Relaxed structures: LaPdGe2Si

In LaPdGe2Si, every Ge atom was replaced by Ga, Sn or Pb. Each began in the structure of LaPdGe2Si, and the atoms and the lattice relaxed within its symmetry.

LaPdGe2Si (I4mm), relaxed in LDA (GPAW):
{"group": "I4mm", "cell": {"a": 4.413, "c": 9.591}, "sites": [["Ge", "4b", 0, 0.5, 0.2612], ["La", "2a", 0, 0, 0.002], ["Pd", "2a", 0, 0, 0.6447], ["Si", "2a", 0, 0, 0.4005]]}

LaPdGe2Si (I4mm), relaxed in r2SCAN+rVV10+SOC (our DFT code):
{"group": "I4mm", "cell": {"a": 4.463, "c": 9.714}, "sites": [["Ge", "4b", 0, 0.5, 0.2616], ["La", "2a", 0, 0, 0.0029], ["Pd", "2a", 0, 0, 0.6439], ["Si", "2a", 0, 0, 0.3996]]}

LaPdGe2Si (I4mm), relaxed in TM (VASP):
{"group": "I4mm", "cell": {"a": 4.428, "c": 9.683}, "sites": [["Ge", "4b", 0, 0.5, 0.2617], ["La", "2a", 0, 0, 0.0038], ["Pd", "2a", 0, 0, 0.6434], ["Si", "2a", 0, 0, 0.3991]]}

LaPdGa2Si (I4mm), relaxed in r2SCAN (our DFT code):
{"group": "I4mm", "cell": {"a": 4.302, "c": 10.505}, "sites": [["Ga", "4b", 0, 0.5, 0.2601], ["La", "2a", 0, 0, 0.9972], ["Pd", "2a", 0, 0, 0.6391], ["Si", "2a", 0, 0, 0.4131]]}

LaPdGa2Si (I4mm), relaxed in PBEsol (our DFT code):
{"group": "I4mm", "cell": {"a": 4.267, "c": 10.41}, "sites": [["Ga", "4b", 0, 0.5, 0.2604], ["La", "2a", 0, 0, 0.9971], ["Pd", "2a", 0, 0, 0.6386], ["Si", "2a", 0, 0, 0.4131]]}

LaPdGa2Si (I4mm), relaxed in LDA (GPAW):
{"group": "I4mm", "cell": {"a": 4.248, "c": 10.298}, "sites": [["Ga", "4b", 0, 0.5, 0.2595], ["La", "2a", 0, 0, 0.9965], ["Pd", "2a", 0, 0, 0.6401], ["Si", "2a", 0, 0, 0.4139]]}

LaPdGa2Si (I4mm), relaxed in r2SCAN+rVV10+SOC (our DFT code):
{"group": "I4mm", "cell": {"a": 4.285, "c": 10.463}, "sites": [["Ga", "4b", 0, 0.5, 0.2602], ["La", "2a", 0, 0, 0.9976], ["Pd", "2a", 0, 0, 0.6389], ["Si", "2a", 0, 0, 0.4127]]}

LaPdGa2Si (I4mm), relaxed in TM (VASP):
{"group": "I4mm", "cell": {"a": 4.249, "c": 10.467}, "sites": [["Ga", "4b", 0, 0.5, 0.262], ["La", "2a", 0, 0, 0.9981], ["Pd", "2a", 0, 0, 0.6367], ["Si", "2a", 0, 0, 0.4109]]}

LaPdGa2Si (I4mm), relaxed in HSE06 (our DFT code):
{"group": "I4mm", "cell": {"a": 4.275, "c": 10.615}, "sites": [["Ga", "4b", 0, 0.5, 0.26], ["La", "2a", 0, 0, 0.9961], ["Pd", "2a", 0, 0, 0.6385], ["Si", "2a", 0, 0, 0.4149]]}

LaPdGa2Si (I4mm), relaxed in rev-vdW-DF2 (CP2K):
{"group": "I4mm", "cell": {"a": 4.345, "c": 10.465}, "sites": [["Ga", "4b", 0, 0.5, 0.2595], ["La", "2a", 0, 0, 0.9986], ["Pd", "2a", 0, 0, 0.6396], ["Si", "2a", 0, 0, 0.4124]]}

LaPdSn2Si (I4mm), relaxed in PBEsol (our DFT code):
{"group": "I4mm", "cell": {"a": 4.647, "c": 10.361}, "sites": [["La", "2a", 0, 0, 0.998], ["Pd", "2a", 0, 0, 0.6366], ["Si", "2a", 0, 0, 0.4134], ["Sn", "4b", 0, 0.5, 0.2608]]}

LaPdSn2Si (I4mm), relaxed in LDA (GPAW):
{"group": "I4mm", "cell": {"a": 4.613, "c": 10.243}, "sites": [["La", "2a", 0, 0, 0.9981], ["Pd", "2a", 0, 0, 0.6374], ["Si", "2a", 0, 0, 0.4132], ["Sn", "4b", 0, 0.5, 0.2605]]}

LaPdSn2Si (I4mm), relaxed in r2SCAN+rVV10+SOC (our DFT code):
{"group": "I4mm", "cell": {"a": 4.668, "c": 10.406}, "sites": [["La", "2a", 0, 0, 0.9984], ["Pd", "2a", 0, 0, 0.6366], ["Si", "2a", 0, 0, 0.4131], ["Sn", "4b", 0, 0.5, 0.2607]]}

LaPdSn2Si (I4mm), relaxed in TM (VASP):
{"group": "I4mm", "cell": {"a": 4.623, "c": 10.439}, "sites": [["La", "2a", 0, 0, 0.9997], ["Pd", "2a", 0, 0, 0.6346], ["Si", "2a", 0, 0, 0.4122], ["Sn", "4b", 0, 0.5, 0.2615]]}

LaPdSn2Si (I4mm), relaxed in HSE06 (our DFT code):
{"group": "I4mm", "cell": {"a": 4.661, "c": 10.493}, "sites": [["La", "2a", 0, 0, 0.9972], ["Pd", "2a", 0, 0, 0.6363], ["Si", "2a", 0, 0, 0.414], ["Sn", "4b", 0, 0.5, 0.261]]}

LaPdSn2Si (I4mm), relaxed in rev-vdW-DF2 (CP2K):
{"group": "I4mm", "cell": {"a": 4.751, "c": 10.547}, "sites": [["La", "2a", 0, 0, 0.999], ["Pd", "2a", 0, 0, 0.6353], ["Si", "2a", 0, 0, 0.4143], ["Sn", "4b", 0, 0.5, 0.2605]]}

LaPdPb2Si (I4mm), relaxed in PBEsol (our DFT code):
{"group": "I4mm", "cell": {"a": 4.748, "c": 10.651}, "sites": [["La", "2a", 0, 0, 0.9977], ["Pb", "4b", 0, 0.5, 0.2611], ["Pd", "2a", 0, 0, 0.6319], ["Si", "2a", 0, 0, 0.4179]]}

LaPdPb2Si (I4mm), relaxed in LDA (GPAW):
{"group": "I4mm", "cell": {"a": 4.716, "c": 10.491}, "sites": [["La", "2a", 0, 0, 0.9982], ["Pb", "4b", 0, 0.5, 0.2608], ["Pd", "2a", 0, 0, 0.6328], ["Si", "2a", 0, 0, 0.417]]}

LaPdPb2Si (I4mm), relaxed in r2SCAN+rVV10+SOC (our DFT code):
{"group": "I4mm", "cell": {"a": 4.774, "c": 10.629}, "sites": [["La", "2a", 0, 0, 0.9988], ["Pb", "4b", 0, 0.5, 0.2609], ["Pd", "2a", 0, 0, 0.6318], ["Si", "2a", 0, 0, 0.4172]]}

LaPdPb2Si (I4mm), relaxed in TM (VASP):
{"group": "I4mm", "cell": {"a": 4.728, "c": 10.761}, "sites": [["La", "2a", 0, 0, 0.9988], ["Pb", "4b", 0, 0.5, 0.2617], ["Pd", "2a", 0, 0, 0.63], ["Si", "2a", 0, 0, 0.4174]]}

LaPdPb2Si (I4mm), relaxed in HSE06 (our DFT code):
{"group": "I4mm", "cell": {"a": 4.755, "c": 10.833}, "sites": [["La", "2a", 0, 0, 0.9976], ["Pb", "4b", 0, 0.5, 0.2616], ["Pd", "2a", 0, 0, 0.6301], ["Si", "2a", 0, 0, 0.4186]]}

LaPdPb2Si (I4mm), relaxed in rev-vdW-DF2 (CP2K):
{"group": "I4mm", "cell": {"a": 4.815, "c": 10.989}, "sites": [["La", "2a", 0, 0, 0.9978], ["Pb", "4b", 0, 0.5, 0.261], ["Pd", "2a", 0, 0, 0.6295], ["Si", "2a", 0, 0, 0.4204]]}

LaPdPb2Si (I4mm), held on the lattice of LaPdGe2Si, relaxed in r2SCAN (our DFT code):
{"group": "I4mm", "cell": {"a": 4.48, "c": 9.752}, "sites": [["La", "2a", 0, 0, 0.0064], ["Pb", "4b", 0, 0.5, 0.263], ["Pd", "2a", 0, 0, 0.6291], ["Si", "2a", 0, 0, 0.4081]]}

LaPdPb2Si (I4mm), held on the lattice of LaPdGe2Si, relaxed in PBEsol (our DFT code):
{"group": "I4mm", "cell": {"a": 4.438, "c": 9.691}, "sites": [["La", "2a", 0, 0, 0.0064], ["Pb", "4b", 0, 0.5, 0.2632], ["Pd", "2a", 0, 0, 0.6289], ["Si", "2a", 0, 0, 0.408]]}

LaPdPb2Si (I4mm), held on the lattice of LaPdGe2Si, relaxed in LDA (GPAW):
{"group": "I4mm", "cell": {"a": 4.413, "c": 9.592}, "sites": [["La", "2a", 0, 0, 0.0066], ["Pb", "4b", 0, 0.5, 0.2631], ["Pd", "2a", 0, 0, 0.6295], ["Si", "2a", 0, 0, 0.4073]]}

LaPdPb2Si (I4mm), held on the lattice of LaPdGe2Si, relaxed in r2SCAN+rVV10+SOC (our DFT code):
{"group": "I4mm", "cell": {"a": 4.463, "c": 9.715}, "sites": [["La", "2a", 0, 0, 0.007], ["Pb", "4b", 0, 0.5, 0.2632], ["Pd", "2a", 0, 0, 0.6287], ["Si", "2a", 0, 0, 0.4075]]}

LaPdPb2Si (I4mm), held on the lattice of LaPdGe2Si, relaxed in TM (VASP):
{"group": "I4mm", "cell": {"a": 4.43, "c": 9.679}, "sites": [["La", "2a", 0, 0, 0.0072], ["Pb", "4b", 0, 0.5, 0.2637], ["Pd", "2a", 0, 0, 0.6281], ["Si", "2a", 0, 0, 0.4069]]}

LaPdPb2Si (I4mm), held on the lattice of LaPdGe2Si, relaxed in HSE06 (our DFT code):
{"group": "I4mm", "cell": {"a": 4.46, "c": 9.761}, "sites": [["La", "2a", 0, 0, 0.006], ["Pb", "4b", 0, 0.5, 0.2631], ["Pd", "2a", 0, 0, 0.6289], ["Si", "2a", 0, 0, 0.4084]]}

LaPdPb2Si (I4mm), held on the lattice of LaPdGe2Si, relaxed in rev-vdW-DF2 (CP2K):
{"group": "I4mm", "cell": {"a": 4.524, "c": 9.85}, "sites": [["La", "2a", 0, 0, 0.0064], ["Pb", "4b", 0, 0.5, 0.2629], ["Pd", "2a", 0, 0, 0.6289], ["Si", "2a", 0, 0, 0.4086]]}
